Mo2FeB2 (Pmc21)

The starting structure is Materials Project mp-1078299.

VASP relaxed the atoms and the lattice in PBE, with PBE PAW potentials (B, Fe_pv, Mo_pv), a 520 eV cutoff, Gaussian smearing of 0.1 eV and 8×5×2 k-points along the computed cell's own vectors. The spins are collinear and spin–orbit coupling is left out, so no moment has an orbital part. An atom's moment is the part within a sphere round it, so the atoms' moments needn't add up to the cell's. In a test, such moments on V to Ni lay typically 0.2 to 0.4 μB from measured ordered moments. In a test, a search of spin orders like the one below ended with antiparallel spins for three in four known antiferromagnets, and with parallel ones for seven in eight ferromagnets.

Computing times, on virtual CPUs of a shared Intel Xeon server
Method | k-points | Work | Runs | Total CPU time
PBE (VASP) | 8×5×2 | 1 cell of 20 atoms, relaxed | 9 | 2.2 h
A total includes any relaxation, mostly from another method's geometry, and further runs for band edges, spin states, other properties or references, whose cells and meshes can differ.

The relaxed crystal lies within 0.1 Å of the higher symmetry P4/mbm. In a test of crystals so near a higher symmetry, about one in twenty had stopped over 1 meV per atom short of its minimum. The PBE formation energy is against the pure elements, each relaxed by the same method, and has no fitted corrections. In a test on known compounds, such values lay typically 0.05 eV per atom from measured enthalpies, and over 0.18 in one case of ten. It doesn't show whether the crystal is stable against other compounds.

The crystal is orthorhombic (Pmc21). Its 20-atom cell in POSCAR format:
Mo2FeB2
1.0
0 0 3.1536
5.7524 0 0
0 11.5584 0
B Fe Mo
8 4 8
Direct
0 0.113 0.3059
0 0.8868 0.194
0 0.613 0.4441
0 0.3868 0.056
0 0.113 0.8059
0 0.8868 0.694
0 0.613 0.9441
0 0.3868 0.556
0 0.4991 0.2503
0 0.9991 0.9997
0 0.4991 0.7503
0 0.9991 0.4997
0.5 0.6783 0.0893
0.5 0.3227 0.4114
0.5 0.1783 0.1607
0.5 0.8227 0.3386
0.5 0.6783 0.5893
0.5 0.3227 0.9114
0.5 0.1783 0.6607
0.5 0.8227 0.8386

Spin moments in μB, in the same order of atoms:
PBE: 0.00 −0.02 0.00 −0.02 0.00 0.02 0.00 0.02 1.82 1.82 −1.82 −1.82 0.09 −0.03 0.09 0.03 −0.09 0.03 −0.09 −0.03

Property | Method and value
Net spin moment of the 20-atom cell | PBE gives 0.00 μB
Formation energy | PBE gives −0.453 eV/atom
Volume | PBE gives 10.48 Å³ per atom

In PBE the state given has antiparallel spins that cancel, and no gap or one of under 0.1 eV. Its spins started with sizes of 3 μB on Fe. The cell was doubled to hold this order. The crystal was first relaxed from a start with parallel spins, and two other patterns of signs were then tried at that geometry. The lower lay 1 meV per atom of Fe below the first state, so it was relaxed in its turn and is the one given. The first had parallel spins, with a net moment of 7.43 μB for this cell. So small a difference leaves the true order open. The relaxation kept the symmetry of the atoms and their starting spins. Any distortions of under 0.02 Å were then averaged out. The crystal started in the space group P4/mbm and ended in Pmc21. That change may belong to this one state at 0 K, and need not be seen in a sample.